Relaxed structures: C13H11Br2N2Sb

Biaxial strain was applied to C13H11Br2N2Sb in the (001) plane. Positive strain is tensile. The atoms and the rest of the lattice relaxed, so that the only stress is the imposed one.

C13H11Br2N2Sb (Cm), +2% biaxial strain in the (001) plane, relaxed in r2SCAN:
{"group": "Cm", "cell": {"a": 8.173, "b": 16.92, "c": 5.623, "beta": 96.78}, "sites": [["Br", "4b", 0.0755, 0.3619, 0.8279], ["C", "2a", 0.0395, 0.5, 0.3867], ["C", "4b", 0.0782, 0.0834, 0.1418], ["C", "4b", 0.0784, 0.1664, 0.1526], ["C", "4b", 0.1739, 0.0402, 0.99], ["C", "4b", 0.3898, 0.3409, 0.4466], ["C", "4b", 0.4791, 0.4577, 0.2907], ["C", "4b", 0.4852, 0.2959, 0.3064], ["H", "2a", 0.4241, 0, 0.4652], ["H", "4b", 0.0485, 0.4472, 0.2786], ["H", "4b", 0.1517, 0.2001, 0.0399], ["H", "4b", 0.2509, 0.0729, 0.8803], ["H", "4b", 0.3137, 0.3135, 0.5688], ["H", "4b", 0.4841, 0.2321, 0.3211], ["N", "4b", 0.3859, 0.4193, 0.4375], ["Sb", "2a", 0.2315, 0.5, 0.6804]]}

C13H11Br2N2Sb (Cm), +2% biaxial strain in the (001) plane, relaxed in PBEsol:
{"group": "Cm", "cell": {"a": 8.321, "b": 16.868, "c": 5.614, "beta": 95.11}, "sites": [["Br", "4b", 0.074, 0.3623, 0.8252], ["C", "2a", 0.0444, 0.5, 0.3827], ["C", "4b", 0.0785, 0.1673, 0.1545], ["C", "4b", 0.0805, 0.0839, 0.1445], ["C", "4b", 0.1823, 0.0404, 0.0001], ["C", "4b", 0.3826, 0.3405, 0.4422], ["C", "4b", 0.4776, 0.4576, 0.2893], ["C", "4b", 0.4803, 0.295, 0.3044], ["H", "2a", 0.4285, 0, 0.462], ["H", "4b", 0.0558, 0.4465, 0.2734], ["H", "4b", 0.1544, 0.2019, 0.0432], ["H", "4b", 0.2655, 0.0735, 0.8961], ["H", "4b", 0.3021, 0.3135, 0.5638], ["H", "4b", 0.4779, 0.2304, 0.3185], ["N", "4b", 0.3808, 0.4193, 0.4329], ["Sb", "2a", 0.2274, 0.5, 0.6759]]}

C13H11Br2N2Sb (Cm), +2% biaxial strain in the (001) plane, relaxed in HSE06:
{"group": "Cm", "cell": {"a": 8.783, "b": 16.926, "c": 5.948, "beta": 91.57}, "sites": [["Br", "4b", 0.0694, 0.3656, 0.8076], ["C", "2a", 0.0615, 0.5, 0.3853], ["C", "4b", 0.075, 0.1661, 0.1603], ["C", "4b", 0.0781, 0.0832, 0.1535], ["C", "4b", 0.1796, 0.04, 0.0165], ["C", "4b", 0.3806, 0.3416, 0.4316], ["C", "4b", 0.4765, 0.4577, 0.291], ["C", "4b", 0.477, 0.2963, 0.3003], ["H", "2a", 0.449, 0, 0.4571], ["H", "4b", 0.0765, 0.4473, 0.2837], ["H", "4b", 0.1499, 0.1998, 0.0547], ["H", "4b", 0.2596, 0.0725, 0.9162], ["H", "4b", 0.3012, 0.3143, 0.5443], ["H", "4b", 0.4731, 0.2326, 0.3112], ["N", "4b", 0.3798, 0.4195, 0.4255], ["Sb", "2a", 0.222, 0.5, 0.6617]]}

C13H11Br2N2Sb (Cm), +2% biaxial strain in the (001) plane, other dimensions held, relaxed in r2SCAN:
{"group": "Cm", "cell": {"a": 8.178, "b": 16.92, "c": 5.748, "beta": 97.61}, "sites": [["Br", "4b", 0.4236, 0.1367, 0.1812], ["C", "2a", 0.458, 0, 0.6194], ["C", "4b", 0.016, 0.2042, 0.6944], ["C", "4b", 0.0206, 0.0423, 0.7078], ["C", "4b", 0.1099, 0.1591, 0.557], ["C", "4b", 0.3268, 0.4598, 0.9997], ["C", "4b", 0.4225, 0.4166, 0.853], ["C", "4b", 0.4232, 0.3335, 0.8436], ["H", "2a", 0.074, 0.5, 0.5463], ["H", "4b", 0.0178, 0.2679, 0.6807], ["H", "4b", 0.1853, 0.1865, 0.4379], ["H", "4b", 0.2498, 0.4272, 0.1059], ["H", "4b", 0.351, 0.2998, 0.954], ["H", "4b", 0.4485, 0.0528, 0.7251], ["N", "4b", 0.113, 0.0807, 0.565], ["Sb", "2a", 0.2666, 0, 0.3269]]}

C13H11Br2N2Sb (Cm), +2% biaxial strain in the (001) plane, other dimensions held, relaxed in PBEsol:
{"group": "Cm", "cell": {"a": 8.323, "b": 16.868, "c": 5.709, "beta": 96.22}, "sites": [["Br", "4b", 0.4248, 0.1367, 0.1843], ["C", "2a", 0.4517, 0, 0.6241], ["C", "4b", 0.0188, 0.205, 0.6928], ["C", "4b", 0.0222, 0.0424, 0.7084], ["C", "4b", 0.1136, 0.1594, 0.5556], ["C", "4b", 0.324, 0.4596, 0.9975], ["C", "4b", 0.4225, 0.4161, 0.853], ["C", "4b", 0.4242, 0.3326, 0.8429], ["H", "2a", 0.0684, 0.5, 0.5514], ["H", "4b", 0.0207, 0.2696, 0.6781], ["H", "4b", 0.1916, 0.1865, 0.4345], ["H", "4b", 0.2437, 0.4265, 0.1024], ["H", "4b", 0.3508, 0.298, 0.954], ["H", "4b", 0.4395, 0.0535, 0.7311], ["N", "4b", 0.1159, 0.0807, 0.5651], ["Sb", "2a", 0.27, 0, 0.3283]]}

C13H11Br2N2Sb (Cm), +2% biaxial strain in the (001) plane, other dimensions held, relaxed in HSE06:
{"group": "Cm", "cell": {"a": 8.781, "b": 16.926, "c": 6.053, "beta": 92.51}, "sites": [["Br", "4b", 0.0733, 0.3667, 0.8022], ["C", "2a", 0.0634, 0.5, 0.3841], ["C", "4b", 0.0729, 0.1661, 0.1617], ["C", "4b", 0.0755, 0.0832, 0.1545], ["C", "4b", 0.1746, 0.04, 0.0183], ["C", "4b", 0.3833, 0.3416, 0.4312], ["C", "4b", 0.4762, 0.4577, 0.2909], ["C", "4b", 0.4776, 0.2963, 0.3012], ["H", "2a", 0.4512, 0, 0.4532], ["H", "4b", 0.078, 0.4473, 0.2842], ["H", "4b", 0.1461, 0.1998, 0.0571], ["H", "4b", 0.2528, 0.0725, 0.9185], ["H", "4b", 0.3059, 0.3142, 0.5434], ["H", "4b", 0.4743, 0.2326, 0.3129], ["N", "4b", 0.3819, 0.4195, 0.4247], ["Sb", "2a", 0.2255, 0.5, 0.6581]]}
